Relaxed structures: HCuTlSO5

One point defect at a time was put into HCuTlSO5: O vacancy (site 1 of 4); Tl vacancy. The perfect cell has 36 atoms. Its lattice was held, and the atoms relaxed.

HCuTlSO5 (P21/m), spin-polarized, relaxed in r2SCAN (VASP):
{"group": "P2_1/m", "cell": {"a": 4.486, "b": 5.834, "c": 8.87, "beta": 95.81}, "sites": [["Cu", "2a", 0, 0, 0], ["H", "2e", 0.406, 0.25, 0.1093], ["O", "2e", 0.189, 0.25, 0.1096], ["O", "2e", 0.2895, 0.75, 0.0798], ["O", "2e", 0.3512, 0.75, 0.3572], ["O", "4f", 0.305, 0.0412, 0.7863], ["S", "2e", 0.4851, 0.25, 0.7769], ["Tl", "2e", 0.1019, 0.25, 0.3925]]}

HCuTlSO5 (P21/m), spin-polarized, relaxed in PBEsol (VASP):
{"group": "P2_1/m", "cell": {"a": 4.521, "b": 5.789, "c": 8.825, "beta": 96.83}, "sites": [["Cu", "2a", 0, 0, 0], ["H", "2e", 0.4076, 0.25, 0.1136], ["O", "2e", 0.1888, 0.25, 0.1129], ["O", "2e", 0.2897, 0.75, 0.076], ["O", "2e", 0.3467, 0.75, 0.3585], ["O", "4f", 0.308, 0.038, 0.783], ["S", "2e", 0.487, 0.25, 0.7748], ["Tl", "2e", 0.097, 0.25, 0.3936]]}

A neutral O vacancy (site 1 of 4) in HCuTlSO5 (P21/m), 36-atom cell, spin-polarized, relaxed in r2SCAN (VASP):
35
Lattice="4.4857 5.834 -0.0203 4.4857 -5.834 -0.0203 -3.6279 0 -8.8076" pbc="T T T"
Cu 0.864 -0.038 -8.815
Cu 0.864 2.955 -8.815
H 1.652 -4.376 -8.244
O 2.078 -1.631 -8.086
O 2.078 4.549 -8.086
O 1.617 1.459 -7.901
H 2.589 1.459 -7.903
O 3.944 -2.703 -6.998
O -0.542 -0.214 -6.978
O 3.642 -0.286 -6.857
O 3.642 3.203 -6.857
S 2.99 -1.597 -6.837
S -1.495 -1.32 -6.816
O 2.165 -1.781 -5.644
O 2.165 4.698 -5.644
Tl 1 1.459 -5.43
Tl 5.393 1.459 -5.407
Tl 4.381 -1.513 -3.446
Tl -0.105 -1.404 -3.425
O 3.242 1.459 -3.256
O 3.262 -4.376 -3.073
S 2.427 1.459 -2.039
O 1.598 0.243 -1.946
S 6.873 1.459 -1.929
O 1.598 2.674 -1.946
O 6.062 0.241 -1.845
O 6.062 2.676 -1.845
H 2.814 -1.523 -0.958
O 3.786 -1.507 -0.962
H 7.3 -1.394 -0.978
O 3.786 4.424 -0.962
O 3.331 1.459 -0.816
O 3.243 -4.376 -0.604
Cu 4.619 -3.069 -0.064
Cu 0.133 0.152 -0.043

A neutral O vacancy (site 1 of 4) in HCuTlSO5 (P21/m), 36-atom cell, spin-polarized, relaxed in PBEsol (VASP) (doubtful):
35
Lattice="4.5204 5.789 -0.0575 4.5204 -5.789 -0.0575 -3.5825 0 -8.7173" pbc="T T T"
Cu 0.95 -0.093 -8.726
Cu 0.95 2.987 -8.726
H 1.724 -4.342 -8.144
O 2.104 -1.601 -8.042
O 2.104 4.495 -8.042
O 1.672 1.447 -7.897
H 2.654 1.447 -7.8
O 3.956 -2.689 -6.926
O -0.564 -0.205 -6.869
S 3.019 -1.565 -6.763
O 3.676 -0.247 -6.795
O 3.676 3.142 -6.795
S -1.501 -1.329 -6.705
O 2.169 -1.732 -5.573
O 2.169 4.626 -5.573
Tl 1.029 1.447 -5.405
Tl 5.439 1.447 -5.413
Tl 4.488 -1.536 -3.47
Tl -0.032 -1.358 -3.412
O 3.247 1.447 -3.286
O 3.491 -4.342 -3.104
O 6.215 0.219 -2.054
S 7.023 1.447 -2.074
O 1.695 -3.113 -1.996
S 2.493 1.447 -2.023
O 1.676 0.222 -1.87
O 1.676 2.673 -1.87
H 2.846 -1.513 -1.073
H 7.367 -1.382 -1.13
O 3.831 -1.512 -1.024
O 3.831 4.407 -1.024
O 3.493 1.447 -0.826
O 3.258 -4.342 -0.623
Cu 4.632 -5.622 -0.098
Cu 4.632 -3.062 -0.098
